Relaxed structures from a DFT study of Mn on Sn's site in SnO2 (P42/mnm)

They can include metastable forms and reference structures, such as a clean host or a free molecule. Learned potentials proposed many of the starting structures, and made any amorphous part.

A periodic cell (MnO48Sn23, charge +1, atomic moments summing to 2.1 μB), relaxed in r2SCAN:
72
Lattice="9.5187 0 0 0 9.5187 0 0 0 9.6027" pbc="T T T"
O 8.638 0.882 1.484
O 0.885 8.636 1.485
O 3.824 0.916 1.596
Sn 2.35 2.35 1.588
Sn 7.16 2.359 1.583
O 0.917 3.825 1.596
O 5.69 3.83 1.593
O 3.83 5.689 1.593
O 8.604 5.695 1.597
Sn 2.361 7.159 1.585
Sn 7.17 7.17 1.587
O 5.695 8.603 1.597
Sn 0.002 -0.001 3.169
Sn 4.76 0 3.198
O 1.448 1.449 3.202
O 6.243 1.435 3.187
O 3.298 3.297 3.184
O 8.085 3.276 3.187
Sn 0.001 4.759 3.198
Sn 4.76 4.76 3.192
O 1.434 6.242 3.188
O 6.222 6.222 3.184
O 3.278 8.085 3.188
O 8.071 8.071 3.201
O 3.849 0.937 4.8
O 8.599 0.92 4.8
Sn 2.387 2.386 4.8
Sn 7.147 2.373 4.801
O 0.938 3.849 4.8
O 5.688 3.832 4.8
O 3.833 5.687 4.8
O 8.582 5.67 4.8
Sn 2.374 7.146 4.8
Sn 7.134 7.133 4.8
O 0.921 8.599 4.8
O 5.671 8.582 4.8
Sn 0 0.001 6.43
Sn 4.761 0 6.402
O 1.45 1.447 6.397
O 6.243 1.434 6.412
O 3.299 3.297 6.415
O 8.086 3.277 6.412
Sn 0.001 4.759 6.402
Sn 4.76 4.759 6.409
O 1.434 6.242 6.412
O 6.223 6.222 6.416
O 3.278 8.085 6.412
O 8.072 8.069 6.398
O 3.825 0.915 8.003
Sn 2.351 2.349 8.011
Sn 7.16 2.359 8.016
O 0.917 3.824 8.004
O 5.69 3.829 8.006
O 3.829 5.69 8.006
O 8.604 5.694 8.003
Sn 2.36 7.16 8.015
Sn 7.17 7.169 8.013
O 5.696 8.603 8.003
O 8.637 0.883 8.114
O 0.883 8.637 8.116
Mn 0.002 0.001 9.601
Sn 4.761 0 9.601
O 1.379 1.378 9.601
O 6.194 1.469 9.601
O 3.278 3.277 9.601
O 8.051 3.326 9.601
Sn 0.001 4.76 9.601
Sn 4.76 4.759 9.6
O 1.47 6.194 9.601
O 6.241 6.241 9.601
O 3.326 8.05 9.601
O 8.143 8.141 9.601

A periodic cell (MnO48Sn23, charge +1, atomic moments summing to 3.8 μB), relaxed in r2SCAN:
72
Lattice="9.5187 0 0 0 9.5187 0 0 0 9.6027" pbc="T T T"
O 8.643 0.877 1.469
O 0.879 8.642 1.468
O 3.823 0.914 1.595
Sn 2.35 2.35 1.59
Sn 7.159 2.361 1.583
O 0.915 3.824 1.595
O 5.689 3.831 1.593
O 3.832 5.687 1.594
O 8.605 5.696 1.595
Sn 2.362 7.158 1.581
Sn 7.17 7.169 1.59
O 5.696 8.605 1.595
Sn 0 0.001 3.166
Sn 4.761 0 3.196
O 1.448 1.448 3.202
O 6.25 1.43 3.186
O 3.297 3.296 3.184
O 8.09 3.269 3.186
Sn 0.001 4.759 3.196
Sn 4.761 4.759 3.192
O 6.224 6.223 3.184
O 1.43 6.25 3.186
O 3.27 8.089 3.186
O 8.072 8.072 3.202
O 3.854 0.938 4.8
O 8.604 0.916 4.801
Sn 2.389 2.388 4.8
Sn 7.149 2.371 4.799
O 5.689 3.831 4.8
O 0.939 3.853 4.8
O 3.832 5.688 4.799
O 8.582 5.666 4.8
Sn 2.372 7.148 4.8
Sn 7.132 7.131 4.8
O 0.917 8.603 4.799
O 5.667 8.581 4.8
Sn 0.001 0 6.434
Sn 4.76 0 6.404
O 1.449 1.447 6.398
O 6.251 1.43 6.414
O 3.297 3.296 6.416
O 8.09 3.269 6.414
Sn 0.001 4.76 6.404
Sn 4.76 4.76 6.407
O 1.431 6.249 6.414
O 6.224 6.223 6.416
O 3.271 8.088 6.414
O 8.073 8.07 6.398
O 3.824 0.914 8.004
Sn 2.351 2.349 8.01
Sn 7.158 2.362 8.018
O 0.915 3.823 8.004
O 5.688 3.831 8.006
O 3.831 5.688 8.006
O 8.606 5.695 8.004
Sn 2.361 7.158 8.017
Sn 7.17 7.169 8.009
O 5.697 8.605 8.004
O 8.642 0.878 8.131
O 0.878 8.642 8.131
Mn 0.002 0.001 9.601
Sn 4.76 0 9.601
O 1.372 1.371 9.601
O 6.195 1.47 9.602
O 3.276 3.275 9.601
O 8.05 3.325 9.601
Sn 0.001 4.759 9.601
Sn 4.76 4.759 9.601
O 1.47 6.194 9.601
O 6.245 6.244 9.601
O 3.326 8.049 9.601
O 8.148 8.147 9.601

A periodic cell (MnO48Sn23, charge -1, atomic moments summing to 3.9 μB), relaxed in r2SCAN:
72
Lattice="9.5187 0 0 0 9.5187 0 0 0 9.6027" pbc="T T T"
O 6.196 1.468 0.008
O 8.052 3.324 0.007
O 0.882 8.637 1.511
O 3.839 0.926 1.6
O 8.582 0.937 1.608
Sn 2.362 2.365 1.584
Sn 7.155 2.365 1.612
O 0.921 3.841 1.605
O 5.69 3.83 1.606
O 3.824 5.696 1.601
O 8.594 5.681 1.6
Sn 2.349 7.171 1.575
Sn 7.154 7.158 1.584
O 5.679 8.598 1.605
Sn 4.756 0.005 3.199
Sn 9.504 0.016 3.169
O 1.464 1.453 3.206
O 6.205 1.461 3.221
O 3.303 3.302 3.191
O 8.059 3.314 3.221
Sn 4.758 4.761 3.194
Sn 9.515 4.764 3.199
O 1.436 6.237 3.182
O 6.218 6.217 3.192
O 3.283 8.084 3.181
O 8.067 8.056 3.206
O 3.845 0.932 4.805
O 8.599 0.921 4.818
Sn 2.386 2.385 4.8
Sn 7.147 2.373 4.816
O 0.933 3.844 4.794
O 5.687 3.832 4.805
O 3.833 5.686 4.795
O 8.588 5.675 4.805
Sn 2.374 7.146 4.784
Sn 7.134 7.133 4.8
O 0.922 8.598 4.782
O 5.676 8.587 4.794
O 6.238 1.435 6.418
O 1.453 1.463 6.394
O 3.303 3.302 6.408
O 8.085 3.282 6.418
Sn 0.006 4.755 6.401
Sn 4.763 4.757 6.406
O 1.461 6.205 6.379
O 6.218 6.217 6.408
O 3.315 8.059 6.378
O 8.057 8.066 6.394
Sn 0.017 9.503 6.431
Sn 4.765 9.514 6.401
O 3.841 0.92 7.994
Sn 7.171 2.348 8.024
Sn 2.366 2.361 8.015
O 0.927 3.838 8
O 5.697 3.823 7.998
O 3.831 5.689 7.994
O 8.599 5.678 7.994
Sn 2.365 7.155 7.987
Sn 7.158 7.153 8.016
O 0.938 8.582 7.992
O 5.681 8.593 7.999
O 8.638 0.881 8.088
Mn 0 0 9.601
Sn 4.76 0 9.601
O 1.462 1.461 9.601
O 3.313 3.312 9.601
Sn 0.001 4.76 9.601
Sn 4.76 4.759 9.601
O 1.469 6.195 9.592
O 6.207 6.207 9.601
O 3.325 8.051 9.592
O 8.059 8.058 9.601

A periodic cell (MnO48Sn23, atomic moments summing to 2.9 μB), relaxed in r2SCAN:
72
Lattice="9.5187 0 0 0 9.5187 0 0 0 9.6027" pbc="T T T"
Mn 0.002 0.001 -0.001
O 8.642 0.877 1.476
O 0.88 8.641 1.477
O 3.823 0.911 1.597
Sn 2.344 2.344 1.585
Sn 7.164 2.356 1.581
O 0.913 3.823 1.597
O 5.691 3.829 1.593
O 3.83 5.689 1.593
O 8.608 5.696 1.597
Sn 2.357 7.163 1.581
Sn 7.176 7.176 1.584
O 5.697 8.607 1.597
Sn 0.001 0 3.165
Sn 4.761 0 3.194
O 1.449 1.45 3.206
O 6.247 1.433 3.188
O 3.296 3.295 3.182
O 8.087 3.272 3.188
Sn 0.001 4.759 3.194
Sn 4.761 4.759 3.188
O 1.434 6.246 3.187
O 6.224 6.224 3.181
O 3.274 8.085 3.188
O 8.07 8.07 3.206
O 3.854 0.937 4.799
O 8.604 0.916 4.801
Sn 2.391 2.39 4.8
Sn 7.149 2.37 4.8
O 5.688 3.832 4.8
O 0.938 3.854 4.8
O 3.833 5.686 4.8
O 8.582 5.665 4.799
Sn 2.371 7.148 4.8
Sn 7.129 7.128 4.8
O 0.917 8.603 4.8
O 5.666 8.582 4.8
Sn 0.001 0 6.437
Sn 4.76 0 6.405
O 1.45 1.449 6.394
O 6.247 1.433 6.412
O 3.296 3.295 6.418
O 8.087 3.273 6.412
Sn 0.001 4.76 6.405
Sn 4.76 4.759 6.411
O 1.433 6.247 6.412
O 6.224 6.224 6.418
O 3.273 8.086 6.412
O 8.072 8.069 6.394
O 3.823 0.911 8.003
Sn 2.344 2.343 8.015
Sn 7.164 2.356 8.018
O 0.913 3.823 8.002
O 5.691 3.829 8.006
O 3.829 5.689 8.006
O 8.608 5.696 8.003
Sn 2.357 7.163 8.018
Sn 7.177 7.176 8.015
O 5.697 8.607 8.002
O 8.641 0.878 8.124
O 0.88 8.641 8.125
Sn 4.76 0 9.601
O 1.376 1.376 9.601
O 6.192 1.472 9.601
O 3.276 3.275 9.601
O 8.048 3.327 9.601
Sn 0.001 4.759 9.601
Sn 4.76 4.759 9.601
O 1.472 6.192 9.601
O 6.244 6.244 9.601
O 3.329 8.047 9.601
O 8.144 8.143 9.601

A periodic cell (MnO48Sn23, charge +2, atomic moments summing to 1.2 μB), relaxed in r2SCAN:
72
Lattice="9.5187 0 0 0 9.5187 0 0 0 9.6027" pbc="T T T"
Mn 0.003 0.002 -0.001
Sn 4.761 4.76 -0.001
O 8.644 0.875 1.451
O 0.877 8.644 1.454
O 3.815 0.91 1.592
Sn 2.36 2.358 1.606
Sn 7.15 2.369 1.587
O 0.912 3.814 1.592
O 5.687 3.833 1.591
O 3.832 5.686 1.591
O 8.609 5.703 1.592
Sn 2.368 7.151 1.586
Sn 7.163 7.161 1.605
O 5.705 8.608 1.592
Sn 0.002 -0.001 3.171
Sn 4.76 0 3.2
O 1.442 1.444 3.198
O 6.249 1.428 3.183
O 3.301 3.298 3.19
O 8.092 3.269 3.183
Sn 0 4.759 3.2
Sn 4.761 4.76 3.196
O 1.429 6.248 3.183
O 6.221 6.22 3.19
O 3.271 8.09 3.183
O 8.077 8.078 3.198
O 3.848 0.937 4.8
O 8.601 0.919 4.8
Sn 2.385 2.384 4.799
Sn 7.146 2.373 4.799
O 0.939 3.848 4.8
O 5.691 3.83 4.8
O 3.83 5.689 4.799
O 8.582 5.671 4.8
Sn 2.374 7.146 4.8
Sn 7.136 7.135 4.8
O 0.92 8.601 4.8
O 5.672 8.581 4.8
Sn 0 0.001 6.429
Sn 4.76 -0.001 6.4
O 1.444 1.442 6.401
O 6.248 1.429 6.416
O 3.3 3.3 6.409
O 8.091 3.27 6.416
Sn 0.001 4.76 6.4
Sn 4.761 4.76 6.403
O 1.429 6.249 6.417
O 6.22 6.221 6.41
O 3.271 8.09 6.417
O 8.079 8.075 6.401
O 3.814 0.91 8.008
Sn 2.359 2.359 7.994
Sn 7.152 2.367 8.013
O 0.911 3.815 8.007
O 5.688 3.832 8.008
O 3.834 5.685 8.009
O 8.608 5.704 8.007
Sn 2.37 7.149 8.013
Sn 7.162 7.162 7.995
O 5.705 8.608 8.007
O 8.644 0.875 8.145
O 0.877 8.643 8.148
Sn 4.76 0 9.601
O 1.355 1.354 9.601
O 6.202 1.464 9.601
O 3.267 3.266 9.601
O 8.056 3.317 9.601
Sn 0.001 4.759 9.601
O 1.464 6.201 9.601
O 6.253 6.253 9.601
O 3.319 8.054 9.601
O 8.164 8.162 9.601

A periodic cell (MnO48Sn23, charge +2, atomic moments summing to 4.6 μB), relaxed in r2SCAN:
72
Lattice="9.5187 0 0 0 9.5187 0 0 0 9.6027" pbc="T T T"
Mn 0.002 0.001 -0.001
O 6.195 1.47 0.002
O 8.049 3.324 0.001
O 8.643 0.877 1.463
O 0.877 8.644 1.461
O 3.818 0.91 1.595
Sn 2.359 2.357 1.596
Sn 7.152 2.367 1.583
O 0.913 3.819 1.595
O 5.686 3.833 1.597
O 3.834 5.685 1.594
O 8.609 5.701 1.595
Sn 2.367 7.153 1.58
Sn 7.163 7.161 1.595
O 5.701 8.607 1.595
O 1.447 1.446 3.197
O 6.25 1.429 3.185
O 3.298 3.298 3.191
O 8.091 3.269 3.185
Sn 0.003 4.761 3.197
Sn 4.758 4.762 3.195
O 6.221 6.223 3.191
O 1.432 6.251 3.185
O 3.27 8.087 3.185
O 8.074 8.072 3.197
Sn 0.003 9.517 3.172
Sn 4.758 9.517 3.197
O 3.848 0.934 4.8
O 8.603 0.916 4.798
Sn 2.381 2.38 4.8
Sn 7.15 2.369 4.8
O 0.935 3.847 4.8
O 5.69 3.831 4.797
O 3.831 5.688 4.802
O 8.585 5.671 4.8
Sn 2.37 7.149 4.8
Sn 7.14 7.139 4.8
O 0.917 8.603 4.801
O 5.673 8.584 4.8
Sn 4.763 0.002 6.403
Sn 9.517 0.002 6.428
O 1.446 1.447 6.403
O 6.251 1.432 6.415
O 3.3 3.297 6.408
O 8.088 3.268 6.415
Sn 4.763 4.757 6.405
Sn 9.517 4.757 6.403
O 1.429 6.249 6.414
O 6.223 6.22 6.408
O 3.271 8.09 6.414
O 8.073 8.073 6.403
O 3.819 0.911 8.005
Sn 2.358 2.358 8.004
Sn 7.154 2.366 8.02
O 0.911 3.817 8.005
O 5.686 3.833 8.005
O 3.834 5.685 8.002
O 8.608 5.699 8.005
Sn 2.368 7.151 8.016
Sn 7.162 7.162 8.005
O 5.703 8.609 8.005
O 8.645 0.875 8.139
O 0.878 8.643 8.137
Sn 4.76 0 9.601
O 1.363 1.362 9.601
O 3.275 3.273 9.601
Sn 0.001 4.759 9.601
Sn 4.761 4.759 9.601
O 1.471 6.195 9.598
O 6.246 6.245 9.601
O 3.326 8.048 9.598
O 8.158 8.157 9.601

A periodic cell (MnO96Sn47, charge +1, atomic moments summing to 3.8 μB), relaxed in r2SCAN:
144
Lattice="-9.5187 -9.5187 0 9.5187 -9.5187 0 0 -9.5187 9.6027" pbc="T T T"
O -1.467 -15.713 0
Sn -0.002 -14.271 0
O -3.303 -12.82 0
O 1.453 -12.82 0
O -6.192 -10.987 0
O -1.453 -10.973 0
O 3.303 -10.973 0
Sn -4.752 -9.521 0
Sn 0 -9.519 0
Sn 4.752 -9.516 -0.001
O -8.143 -8.141 -0.001
O -3.303 -8.064 0
O 1.453 -8.064 0
O 6.192 -8.05 0
O -6.239 -6.24 0
O -1.453 -6.217 0
O 3.303 -6.217 0
Sn -4.76 -4.759 0
Sn 0.002 -4.767 0
Sn 4.759 -4.759 0
O -3.28 -3.278 0
O 1.467 -3.325 0
O -1.376 -1.378 0
Mn 0 0 0
O -0.885 -18.153 1.473
O -8.633 -10.402 1.473
Sn -2.366 -16.672 1.584
Sn 2.354 -16.684 1.591
O -3.828 -15.208 1.601
O 0.92 -15.211 1.593
O -0.921 -13.351 1.605
O 3.835 -13.354 1.595
O -5.69 -13.349 1.601
Sn -7.154 -11.884 1.584
Sn -2.378 -11.896 1.603
Sn 2.376 -11.895 1.602
Sn 7.165 -11.873 1.591
O -3.83 -10.438 1.605
O 0.923 -10.44 1.61
O 5.693 -10.438 1.593
O -5.694 -8.6 1.593
O -0.923 -8.597 1.61
O 3.831 -8.599 1.605
Sn -2.377 -7.143 1.603
Sn 2.377 -7.141 1.603
O -3.835 -5.683 1.595
O 0.921 -5.687 1.605
O -0.92 -3.826 1.593
Sn 0 -19.037 3.148
O -1.446 -20.484 3.193
O -3.279 -17.604 3.184
O 1.446 -17.59 3.193
O -1.432 -15.76 3.184
O -6.214 -15.734 3.201
O 3.299 -15.74 3.188
Sn -4.76 -14.278 3.195
Sn 0.004 -14.28 3.2
Sn 4.759 -14.278 3.201
O -8.086 -12.796 3.184
O -3.305 -12.822 3.202
O 1.455 -12.822 3.205
O 6.22 -12.816 3.188
O -6.24 -10.953 3.184
O -1.454 -10.975 3.21
O 3.304 -10.975 3.205
Sn -4.761 -9.515 3.2
Sn 0 -9.519 3.223
Sn 4.761 -9.523 3.199
O -3.305 -8.062 3.205
O 1.454 -8.063 3.21
O -1.454 -6.216 3.205
Sn -0.004 -4.757 3.2
O 0.922 -19.958 4.769
O -5.679 -18.109 4.8
O -0.923 -18.116 4.769
O 3.839 -18.11 4.803
Sn -7.137 -16.655 4.806
Sn -2.375 -16.662 4.793
Sn 2.382 -16.656 4.797
O -8.589 -15.197 4.8
O -3.832 -15.205 4.798
O 0.93 -15.197 4.803
O 5.687 -15.204 4.805
O -5.687 -13.352 4.798
O -0.93 -13.359 4.8
O 3.832 -13.351 4.805
O 8.589 -13.359 4.803
Sn -7.143 -11.894 4.793
Sn -2.382 -11.901 4.806
Sn 2.375 -11.894 4.81
Sn 7.137 -11.901 4.797
O -3.839 -10.447 4.8
O 0.923 -10.44 4.833
O 5.679 -10.447 4.803
O -0.922 -8.598 4.833
Sn -2.375 -7.144 4.81
Sn 0.004 -23.799 6.403
O 1.454 -22.34 6.397
O -1.455 -20.493 6.393
O 3.305 -20.494 6.397
Sn -4.761 -19.034 6.403
Sn 0 -19.037 6.38
Sn 4.761 -19.041 6.403
O -3.304 -17.581 6.397
O 1.454 -17.581 6.393
O 6.24 -17.604 6.419
O 8.086 -15.759 6.419
O -6.22 -15.74 6.414
O -1.455 -15.734 6.397
O 3.305 -15.734 6.401
Sn -4.759 -14.278 6.402
Sn -0.004 -14.276 6.403
Sn 4.759 -14.279 6.408
O -3.299 -12.816 6.415
O 1.432 -12.796 6.419
O 6.214 -12.822 6.401
O -1.446 -10.966 6.41
O 3.279 -10.952 6.419
O 1.446 -8.072 6.409
Sn 0 -9.519 6.455
O 0.92 -24.73 8.01
O -0.921 -22.869 7.998
O 3.834 -22.873 8.008
Sn -2.377 -21.415 8
Sn 2.376 -21.413 8
O -3.831 -19.957 7.998
O 0.923 -19.959 7.993
O 5.694 -19.956 8.01
O -5.694 -18.118 8.01
O -0.924 -18.116 7.993
O 3.83 -18.118 7.998
Sn -7.165 -16.683 8.011
Sn -2.376 -16.661 8.001
Sn 2.377 -16.66 8
Sn 7.154 -16.672 8.018
O -3.835 -15.202 8.008
O 0.921 -15.206 7.998
O 5.69 -15.208 8.002
O -0.92 -13.345 8.01
O 3.828 -13.348 8.001
Sn -2.354 -11.872 8.011
Sn 2.365 -11.884 8.019
O 8.633 -18.154 8.13
O 0.885 -10.403 8.13

A periodic cell (MnO96Sn47, charge -1, atomic moments summing to 3.9 μB), relaxed in r2SCAN:
144
Lattice="-9.5187 -9.5187 0 9.5187 -9.5187 0 0 -9.5187 9.6027" pbc="T T T"
O -1.473 -15.706 0.006
Sn -0.003 -14.278 0.002
O -3.301 -12.82 0
O -1.453 -10.972 0
Sn 0 -9.519 0
Sn 4.76 -9.516 0.002
O -8.065 -8.065 0
O -3.298 -8.069 0.003
O 1.453 -8.066 0
O 6.187 -8.046 0.006
O -6.204 -6.204 0
O -1.45 -6.221 0.003
O 3.301 -6.217 0
Sn -4.759 -4.759 0
Sn 4.759 -4.759 0
O -3.314 -3.314 0
O -1.454 -1.454 0
Mn 0 0 0
O -8.638 -10.4 1.503
O -0.945 -18.094 1.597
Sn -2.368 -16.669 1.607
Sn 2.36 -16.675 1.58
O -3.836 -15.201 1.605
O 0.923 -15.19 1.605
O 3.834 -13.353 1.604
O -5.697 -13.341 1.598
O -0.922 -13.342 1.602
Sn -7.174 -11.863 1.576
Sn -2.379 -11.895 1.604
Sn 2.38 -11.899 1.599
Sn 7.157 -11.878 1.58
O -3.827 -10.44 1.603
O 0.925 -10.443 1.606
O 5.671 -10.441 1.605
O -5.671 -8.593 1.6
O -0.92 -8.598 1.611
O 3.823 -8.597 1.602
Sn -2.375 -7.144 1.607
Sn 2.376 -7.14 1.604
O -3.828 -5.691 1.603
O 0.921 -5.692 1.603
O -0.926 -3.848 1.6
Sn -0.022 -19.015 3.142
O -1.451 -20.5 3.2
O -3.328 -17.568 3.213
O 1.463 -17.587 3.2
O -6.22 -15.73 3.204
O -1.47 -15.709 3.213
O 3.306 -15.739 3.188
Sn -4.769 -14.268 3.194
Sn -0.004 -14.274 3.202
Sn 4.766 -14.285 3.2
O -8.082 -12.803 3.185
O -3.308 -12.817 3.205
O 1.456 -12.823 3.2
O 6.22 -12.825 3.188
O -6.234 -10.956 3.184
O -1.455 -10.973 3.209
O 3.305 -10.974 3.2
Sn -4.76 -9.518 3.199
Sn 0.004 -9.523 3.223
Sn 4.755 -9.515 3.202
O -3.294 -8.072 3.211
O 1.455 -8.063 3.209
O -1.447 -6.225 3.21
Sn -0.001 -4.759 3.199
Sn 2.366 -21.403 4.787
O 0.912 -19.95 4.769
O -0.932 -18.106 4.789
O 3.843 -18.108 4.803
Sn -7.138 -16.655 4.812
Sn -2.386 -16.651 4.802
Sn 2.382 -16.657 4.79
O -8.589 -15.194 4.8
O -3.844 -15.193 4.802
O 0.925 -15.205 4.797
O 5.695 -15.214 4.805
O -0.925 -13.351 4.806
O 3.844 -13.363 4.801
O 8.589 -13.362 4.803
O -5.695 -13.342 4.797
Sn -2.382 -11.899 4.812
Sn 2.386 -11.905 4.8
Sn 7.138 -11.901 4.79
O 0.932 -10.45 4.814
O -3.843 -10.448 4.8
O 5.687 -10.443 4.797
O -0.912 -8.606 4.834
O 3.832 -8.594 4.806
Sn -2.366 -7.153 4.815
Sn 0.001 -23.797 6.404
O 1.447 -22.331 6.392
O -1.455 -20.493 6.394
O 3.294 -20.484 6.392
Sn -4.755 -19.041 6.4
Sn -0.004 -19.033 6.38
Sn 4.76 -19.039 6.404
O -3.305 -17.582 6.403
O 1.455 -17.583 6.394
O 6.234 -17.6 6.418
O 8.082 -15.753 6.418
O -6.22 -15.731 6.415
O -1.456 -15.733 6.402
O 3.308 -15.739 6.398
Sn -4.766 -14.271 6.402
Sn 0.004 -14.282 6.4
Sn 4.769 -14.288 6.408
O -3.306 -12.818 6.415
O 1.47 -12.847 6.389
O 6.22 -12.826 6.398
O -1.462 -10.969 6.403
O 3.328 -10.988 6.389
O 1.451 -8.056 6.402
Sn 0.022 -9.541 6.461
O 0.926 -24.708 8.002
O -0.921 -22.864 8
O 3.828 -22.865 8
Sn -2.376 -21.416 7.998
Sn 2.375 -21.413 7.996
O -3.823 -19.96 8
O 0.921 -19.958 7.992
O 5.671 -19.964 8.002
O -5.671 -18.115 7.998
O -0.924 -18.113 7.997
O 3.827 -18.117 8
Sn -7.157 -16.678 8.022
Sn -2.38 -16.657 8.004
Sn 2.379 -16.661 7.998
Sn 7.174 -16.693 8.027
O -3.834 -15.203 7.998
O 0.922 -15.214 8
O 5.697 -15.215 8.005
O -0.923 -13.366 7.997
O 3.836 -13.355 7.997
Sn -2.36 -11.881 8.022
Sn 2.368 -11.887 7.995
O 0.945 -10.463 8.006
O 8.638 -18.157 8.1
O 1.45 -22.335 9.6
O -6.187 -20.51 9.597
O 3.298 -20.487 9.6
Sn -4.76 -19.04 9.601
Sn 0.003 -14.278 9.601
O 1.473 -12.85 9.597

A periodic cell (MnO96Sn47, atomic moments summing to 2.9 μB), relaxed in r2SCAN:
144
Lattice="-9.5187 -9.5187 0 9.5187 -9.5187 0 0 -9.5187 9.6027" pbc="T T T"
O -1.47 -15.709 0
Sn -0.002 -14.273 0
O -3.301 -12.82 0
O 1.453 -12.82 0
O -6.19 -10.989 0
O -1.453 -10.972 0
O 3.301 -10.972 0
Sn -4.755 -9.521 0
Sn 0 -9.519 0
Sn 4.754 -9.517 0
O -8.137 -8.136 0
O -3.301 -8.065 0
O 1.453 -8.065 0
O 6.19 -8.049 0
O -6.237 -6.237 0
O -1.454 -6.217 0
O 3.301 -6.218 0
Sn -4.76 -4.759 0
Sn 0.002 -4.764 0
Sn 4.759 -4.759 0
O -3.282 -3.281 0
O 1.47 -3.329 0
O -1.382 -1.382 0
Mn 0 0 0
O -0.887 -18.152 1.477
O -8.633 -10.405 1.477
Sn -2.361 -16.676 1.583
Sn 2.348 -16.689 1.585
O -3.829 -15.209 1.602
O 0.92 -15.208 1.595
O 3.834 -13.353 1.596
O -5.69 -13.347 1.602
O -0.92 -13.348 1.605
Sn -7.157 -11.88 1.583
Sn -2.377 -11.895 1.604
Sn 2.376 -11.895 1.603
Sn 7.17 -11.867 1.585
O -3.829 -10.438 1.605
O 0.922 -10.441 1.611
O 5.689 -10.438 1.595
O -5.69 -8.599 1.595
O -0.922 -8.597 1.611
O 3.829 -8.599 1.605
Sn -2.376 -7.143 1.603
Sn 2.377 -7.142 1.604
O -3.835 -5.684 1.595
O 0.92 -5.69 1.604
O -0.92 -3.829 1.595
Sn 0 -19.037 3.141
O -1.448 -20.486 3.196
O -3.281 -17.602 3.185
O 1.448 -17.589 3.196
O -1.435 -15.757 3.185
O -6.215 -15.734 3.202
O 3.298 -15.74 3.185
Sn -4.759 -14.278 3.194
Sn 0.003 -14.28 3.2
Sn 4.759 -14.278 3.201
O -8.084 -12.799 3.185
O -3.304 -12.822 3.202
O 1.455 -12.822 3.206
O 6.221 -12.816 3.185
O -6.238 -10.954 3.185
O -1.455 -10.973 3.211
O 3.303 -10.974 3.206
Sn -4.761 -9.515 3.2
Sn 0 -9.519 3.225
Sn 4.761 -9.522 3.2
O -3.303 -8.063 3.206
O 1.455 -8.064 3.211
O -1.455 -6.216 3.206
Sn -0.003 -4.758 3.2
O 0.921 -19.959 4.768
O -5.678 -18.108 4.8
O -0.922 -18.116 4.768
O 3.84 -18.109 4.803
Sn -7.136 -16.654 4.808
Sn -2.375 -16.663 4.792
Sn 2.383 -16.655 4.795
O -8.59 -15.197 4.8
O -3.832 -15.205 4.798
O 0.929 -15.197 4.803
O 5.687 -15.205 4.805
O -5.687 -13.351 4.798
O -0.929 -13.359 4.8
O 3.832 -13.351 4.805
O 8.589 -13.359 4.803
Sn -7.144 -11.893 4.792
Sn -2.383 -11.901 4.808
Sn 2.374 -11.893 4.811
Sn 7.136 -11.902 4.795
O -3.84 -10.447 4.8
O 0.922 -10.44 4.835
O 5.678 -10.448 4.803
O -0.921 -8.597 4.835
Sn -2.375 -7.144 4.811
Sn 0.003 -23.798 6.403
O 1.455 -22.34 6.397
O -1.455 -20.492 6.392
O 3.303 -20.493 6.397
Sn -4.761 -19.034 6.404
Sn 0 -19.037 6.377
Sn 4.761 -19.041 6.403
O -3.303 -17.582 6.397
O 1.455 -17.582 6.392
O 6.238 -17.603 6.418
O 8.084 -15.757 6.418
O -6.221 -15.74 6.418
O -1.455 -15.735 6.397
O 3.304 -15.734 6.401
Sn -4.759 -14.278 6.402
Sn -0.003 -14.277 6.403
Sn 4.759 -14.278 6.409
O -3.298 -12.816 6.418
O 1.435 -12.799 6.418
O 6.215 -12.823 6.401
O -1.448 -10.967 6.407
O 3.281 -10.954 6.418
O 1.448 -8.07 6.407
Sn 0 -9.519 6.463
O 0.919 -24.727 8.008
O -0.92 -22.866 7.999
O 3.834 -22.872 8.008
Sn -2.377 -21.414 7.999
Sn 2.376 -21.413 8
O -3.829 -19.957 7.998
O 0.922 -19.959 7.992
O 5.689 -19.957 8.008
O -5.69 -18.118 8.008
O -0.922 -18.115 7.992
O 3.829 -18.118 7.999
Sn -7.17 -16.689 8.018
Sn -2.376 -16.661 8
Sn 2.377 -16.661 7.999
Sn 7.157 -16.676 8.02
O -3.835 -15.203 8.008
O 0.92 -15.209 7.998
O 5.69 -15.209 8.001
O -0.92 -13.348 8.008
O 3.829 -13.348 8.002
Sn -2.349 -11.867 8.018
Sn 2.361 -11.88 8.02
O 8.633 -18.151 8.126
O 0.887 -10.404 8.126
